Relaxed structures: Ir

One point defect at a time was put into pure Ir: Ir vacancy; Ir interstitial; B interstitial. The perfect cell has 36 atoms. Its lattice was held, and the atoms relaxed.

A neutral Ir vacancy in Ir (P63/mmc), 36-atom cell, relaxed in PBEsol (VASP):
{"group": "P-6m2", "cell": {"a": 8.165, "c": 8.824}, "sites": [["Ir", "1b", 0, 0, 0.5], ["Ir", "1c", "1/3", "2/3", 0], ["Ir", "1d", "1/3", "2/3", 0.5], ["Ir", "1e", "2/3", "1/3", 0], ["Ir", "1f", "2/3", "1/3", 0.5], ["Ir", "6l", 0.0006, 0.33, 0], ["Ir", "6m", 0.3327, 0.0001, 0.5], ["Ir", "6n", 0.2177, 0.1088, 0.2453], ["Ir", "6n", 0.221, 0.442, 0.2481], ["Ir", "6n", 0.5559, 0.1117, 0.2489]]}

A neutral Ir interstitial in Ir (P63/mmc), 36-atom cell, relaxed in PBEsol (VASP):
37
Lattice="8.1653 0 0 -4.0827 7.0714 0 0 0 8.8238" pbc="T T T"
Ir -2.895 6.344 0.933
Ir -0.03 1.531 1.046
Ir 0.013 6.304 1.011
Ir 2.682 1.594 1.103
Ir -1.271 3.877 1.103
Ir 2.659 6.322 1.103
Ir 5.434 1.551 1.195
Ir 1.38 3.975 1.16
Ir 3.946 4.05 1.273
Ir -1.568 5.655 2.901
Ir 3.964 0.684 3.242
Ir 0.15 2.96 3.197
Ir 1.328 0.746 3.257
Ir 6.817 0.777 3.296
Ir 5.477 3.199 3.268
Ir 1.305 5.495 3.339
Ir 2.776 3.12 3.362
Ir 4.026 5.544 3.369
Ir -0.787 4.529 4.746
Ir 5.31 1.454 5.255
Ir 0.105 1.478 5.474
Ir 2.733 1.565 5.515
Ir 4.156 3.919 5.517
Ir -2.677 6.227 5.512
Ir 2.684 6.308 5.515
Ir 1.495 3.885 5.556
Ir 0.034 6.46 5.774
Ir -1.594 3.131 6.284
Ir 1.408 0.751 7.668
Ir 6.781 0.836 7.691
Ir 1.374 5.494 7.734
Ir 4.016 5.527 7.661
Ir 4.112 0.94 7.788
Ir 0.233 3.104 7.833
Ir 2.739 3.191 7.772
Ir -1.393 5.442 7.762
Ir 5.206 3.245 8.129

A neutral B interstitial in Ir (P63/mmc), 36-atom cell, relaxed in PBEsol (VASP):
{"group": "P-3m1", "cell": {"a": 8.165, "c": 8.824}, "sites": [["B", "1b", 0, 0, 0.5], ["Ir", "6i", 0.1092, 0.5546, 0.1271], ["Ir", "6i", 0.111, 0.2219, 0.1242], ["Ir", "6i", 0.1118, 0.5559, 0.6252], ["Ir", "6i", 0.1189, 0.2377, 0.6326], ["Ir", "6i", 0.2231, 0.4463, 0.3742], ["Ir", "6i", 0.2239, 0.4478, 0.8811]]}
